La2Y4Li5Cu (I4/mmm)

La2Y4Li5Cu was derived from LaY2Ag3 (P4/mmm) by replacing 83.3% of the Ag by Li in an ordered pattern, then replacing Ag by Cu.

Method
We optimised the atoms and lattice with plane-wave r2SCAN in VASP, keeping the symmetry. For comparison we relaxed it with PBEsol (VASP) and the machine-learned potential SevenNet-l3i5.

Computing times, on virtual CPUs of a shared Intel Xeon server
Method | k-points | One run
r2SCAN (VASP) | 6×6×6 | 4.5 min on 16 CPUs
PBEsol (VASP) | 6×6×6 | 4.5 min on 4 CPUs
MVS (VASP) | 6×6×6 | 14 min on 4 CPUs
SevenNet-l3i5 | n/a | under 1 s on 1 CPU
One run is the wall time to compute the 12-atom cell from scratch, at fixed geometry with those k-points, plus any analysis of its bands, orbitals and charges, which differs between methods.

The density of states is a broadened average over interpolated bands, and can be 20% or more from the value at the Fermi level itself.

Structure
The crystal is tetragonal (I4/mmm). Its primitive cell in POSCAR format:
La2Y4Li5Cu
1.0
-3.6431 3.6431 0
-3.6431 -3.6431 0
3.6431 0 11.7293
Y Cu Li La
4 1 5 2
Direct
0.1766 0.1766 0.3532
0.6766 0.6766 0.3532
0.3234 0.3234 0.6468
0.8234 0.8234 0.6468
0.25 0.75 0.5
0.75 0.25 0.5
0.0911 0.5911 0.1821
0.5917 0.0917 0.1833
0.4089 0.9089 0.8179
0.9083 0.4083 0.8167
0 0 0
0.5 0.5 0

Properties
Formation energy (eV/atom): r2SCAN gives 0.070, PBEsol gives 0.099, SevenNet-l3i5 gives 0.116
Volume per atom (Å³): r2SCAN gives 25.95, PBEsol gives 24.64, SevenNet-l3i5 gives 26.06
Bulk modulus (GPa): SevenNet-l3i5 gives 33
Density of states within 0.4 eV of E_F (states/eV per atom): r2SCAN gives 1.05, PBEsol gives 1.19

It has no band gap in r2SCAN, and the states at the Fermi level are mainly Y d and La d.

Stability
At 0 K, SevenNet-l3i5 finds it unstable, with imaginary vibration at the zone centre (down to 38i cm⁻¹). In r2SCAN it is unstable against its elements.